Relaxed structures: Hg3Zn3S4Se2

In Hg3Zn3S4Se2, one Zn atom in 6 (site 3 of 3) was replaced by Li or Cu. All runs used one cell of 24 atoms, in which the atoms and the lattice relaxed.

Hg3Zn3S4Se2 (Pmm2), relaxed in r2SCAN+rVV10:
{"group": "Pmm2", "cell": {"a": 3.992, "b": 4.011, "c": 17.445}, "sites": [["Hg", "1a", 0, 0, 0.0117], ["Hg", "1d", 0.5, 0.5, 0.494], ["Hg", "1d", 0.5, 0.5, 0.8156], ["S", "1b", 0, 0.5, 0.262], ["S", "1b", 0, 0.5, 0.5843], ["S", "1c", 0.5, 0, 0.4042], ["S", "1c", 0.5, 0, 0.7256], ["Se", "1b", 0, 0.5, 0.914], ["Se", "1c", 0.5, 0, 0.1105], ["Zn", "1a", 0, 0, 0.3335], ["Zn", "1a", 0, 0, 0.6547], ["Zn", "1d", 0.5, 0.5, 0.1898]]}

Li substituting for Zn (site 3 of 3) in Hg3Zn3S4Se2 (Pmm2), 1 in 6, relaxed in r2SCAN:
24
Lattice="-4.0425 -4.002 0 4.0425 -4.002 0 0 4.002 17.508" pbc="T T T"
Hg 0 -4.002 0.168
Hg 0 0 0.223
Se 0 -5.988 1.929
Se 0 -2.015 1.929
Zn -2.021 -2.001 3.344
Zn 2.021 -2.001 3.344
S -2.026 -4.002 4.58
S 2.026 -4.002 4.58
Zn 0 -4.002 5.856
Zn 0 0 5.873
S 0 -5.996 7.074
S 0 -2.008 7.074
Hg -2.021 -2.001 8.698
Hg 2.021 -2.001 8.698
S -1.975 0 10.22
S 1.975 0 10.22
Li 0 -4.002 11.45
Zn 0 0 11.43
S 0 -1.949 12.747
S 0 1.949 12.747
Hg -2.021 -2.001 14.198
Hg 2.021 -2.001 14.198
Se -2.04 0 16.006
Se 2.04 0 16.006

Li substituting for Zn (site 3 of 3) in Hg3Zn3S4Se2 (Pmm2), 1 in 6, relaxed in PBEsol:
24
Lattice="-4.016 -3.9764 0 4.016 -3.9764 0 0 3.9764 17.3436" pbc="T T T"
Hg 0 -3.976 0.161
Hg 0 0 0.212
Se 0 -5.95 1.903
Se 0 -2.002 1.903
Zn -2.008 -1.988 3.31
Zn 2.008 -1.988 3.31
S -2.013 -3.976 4.541
S 2.013 -3.976 4.541
Zn 0 -3.976 5.806
Zn 0 0 5.823
S 0 -5.957 7.021
S 0 -1.995 7.021
Hg -2.008 -1.988 8.617
Hg 2.008 -1.988 8.617
S -1.965 0 10.124
S 1.965 0 10.124
Li 0 -3.976 11.343
Zn 0 0 11.323
S 0 -1.939 12.625
S 0 1.939 12.625
Hg -2.008 -1.988 14.065
Hg 2.008 -1.988 14.065
Se -2.026 0 15.848
Se 2.026 0 15.848

Li substituting for Zn (site 3 of 3) in Hg3Zn3S4Se2 (Pmm2), 1 in 6, relaxed in r2SCAN+rVV10:
24
Lattice="-4.0182 -3.9781 0 4.0182 -3.9781 0 0 3.9781 17.44" pbc="T T T"
Hg 0 -3.978 0.164
Hg 0 0 0.221
Se 0 -5.952 1.92
Se 0 -2.005 1.92
Zn -2.009 -1.989 3.33
Zn 2.009 -1.989 3.33
S -2.014 -3.978 4.564
S 2.014 -3.978 4.564
Zn 0 -3.978 5.835
Zn 0 0 5.852
S 0 -5.96 7.051
S 0 -1.996 7.051
Hg -2.009 -1.989 8.665
Hg 2.009 -1.989 8.665
S -1.971 0 10.187
S 1.971 0 10.187
Li 0 -3.978 11.407
Zn 0 0 11.385
S 0 -1.944 12.689
S 0 1.944 12.689
Hg -2.009 -1.989 14.142
Hg 2.009 -1.989 14.142
Se -2.029 0 15.94
Se 2.029 0 15.94

Li substituting for Zn (site 3 of 3) in Hg3Zn3S4Se2 (Pmm2), 1 in 6, relaxed in HSE06:
24
Lattice="-4.06 -4.0244 0 4.06 -4.0244 0 0 4.0244 17.476" pbc="T T T"
Hg 0 -4.024 0.156
Hg 0 0 0.2
Se 0 -6.025 1.883
Se 0 -2.023 1.883
Zn -2.03 -2.012 3.322
Zn 2.03 -2.012 3.322
S -2.034 -4.024 4.561
S 2.034 -4.024 4.561
Zn 0 -4.024 5.861
Zn 0 0 5.876
S 0 -6.03 7.086
S 0 -2.019 7.086
Hg -2.03 -2.012 8.698
Hg 2.03 -2.012 8.698
S -1.99 0 10.199
S 1.99 0 10.199
Li 0 -4.024 11.435
Zn 0 0 11.408
S 0 -1.964 12.751
S 0 1.964 12.751
Hg -2.03 -2.012 14.176
Hg 2.03 -2.012 14.176
Se -2.046 0 15.973
Se 2.046 0 15.973

Cu substituting for Zn (site 3 of 3) in Hg3Zn3S4Se2 (Pmm2), 1 in 6, relaxed in r2SCAN:
24
Lattice="-4.0145 -3.9834 0 4.0145 -3.9834 0 0 3.9834 17.5307" pbc="T T T"
Hg 0 -3.983 0.183
Hg 0 0 0.181
Se 0 -5.976 1.924
Se 0 -1.991 1.924
Zn -2.007 -1.992 3.335
Zn 2.007 -1.992 3.335
S -2.008 -3.983 4.599
S 2.008 -3.983 4.599
Zn 0 -3.983 5.875
Zn 0 0 5.876
S 0 -5.975 7.115
S 0 -1.992 7.115
Hg -2.007 -1.992 8.721
Hg 2.007 -1.992 8.721
S -2.034 0 10.293
S 2.034 0 10.293
Cu 0 -3.983 11.471
Zn 0 0 11.467
S 0 -2.024 12.692
S 0 2.024 12.692
Hg -2.007 -1.992 14.22
Hg 2.007 -1.992 14.22
Se -2.006 0 15.993
Se 2.006 0 15.993

Cu substituting for Zn (site 3 of 3) in Hg3Zn3S4Se2 (Pmm2), 1 in 6, relaxed in PBEsol:
24
Lattice="-3.981 -3.9537 0 3.981 -3.9537 0 0 3.9537 17.4092" pbc="T T T"
Hg 0 -3.954 0.176
Hg 0 0 0.172
Se 0 -5.932 1.901
Se 0 -1.976 1.901
Zn -1.99 -1.977 3.312
Zn 1.99 -1.977 3.312
S -1.991 -3.954 4.569
S 1.991 -3.954 4.569
Zn 0 -3.954 5.841
Zn 0 0 5.842
S 0 -5.93 7.077
S 0 -1.977 7.077
Hg -1.99 -1.977 8.666
Hg 1.99 -1.977 8.666
S -2.028 0 10.224
S 2.028 0 10.224
Cu 0 -3.954 11.397
Zn 0 0 11.387
S 0 -2.018 12.601
S 0 2.018 12.601
Hg -1.99 -1.977 14.117
Hg 1.99 -1.977 14.117
Se -1.989 0 15.876
Se 1.989 0 15.876

Cu substituting for Zn (site 3 of 3) in Hg3Zn3S4Se2 (Pmm2), 1 in 6, relaxed in r2SCAN+rVV10:
24
Lattice="-3.9878 -3.9587 0 3.9878 -3.9587 0 0 3.9587 17.4883" pbc="T T T"
Hg 0 -3.959 0.182
Hg 0 0 0.181
Se 0 -5.938 1.918
Se 0 -1.979 1.918
Zn -1.994 -1.979 3.327
Zn 1.994 -1.979 3.327
S -1.994 -3.959 4.587
S 1.994 -3.959 4.587
Zn 0 -3.959 5.861
Zn 0 0 5.863
S 0 -5.938 7.098
S 0 -1.98 7.098
Hg -1.994 -1.979 8.699
Hg 1.994 -1.979 8.699
S -2.023 0 10.269
S 2.023 0 10.269
Cu 0 -3.959 11.447
Zn 0 0 11.438
S 0 -2.013 12.66
S 0 2.013 12.66
Hg -1.994 -1.979 14.187
Hg 1.994 -1.979 14.187
Se -1.994 0 15.954
Se 1.994 0 15.954

Cu substituting for Zn (site 3 of 3) in Hg3Zn3S4Se2 (Pmm2), 1 in 6, relaxed in HSE06:
24
Lattice="-4.0471 -4.014 0 4.0471 -4.014 0 0 4.014 17.4212" pbc="T T T"
Hg 0 -4.014 0.16
Hg 0 0 0.16
Se 0 -6.021 1.871
Se 0 -2.007 1.871
Zn -2.024 -2.007 3.296
Zn 2.024 -2.007 3.296
S -2.024 -4.014 4.562
S 2.024 -4.014 4.562
Zn 0 -4.014 5.85
Zn 0 0 5.852
S 0 -6.02 7.098
S 0 -2.008 7.098
Hg -2.024 -2.007 8.683
Hg 2.024 -2.007 8.683
S -2.039 0 10.221
S 2.039 0 10.221
Cu 0 -4.014 11.41
Zn 0 0 11.399
S 0 -2.027 12.648
S 0 2.027 12.648
Hg -2.024 -2.007 14.133
Hg 2.024 -2.007 14.133
Se -2.023 0 15.889
Se 2.023 0 15.889
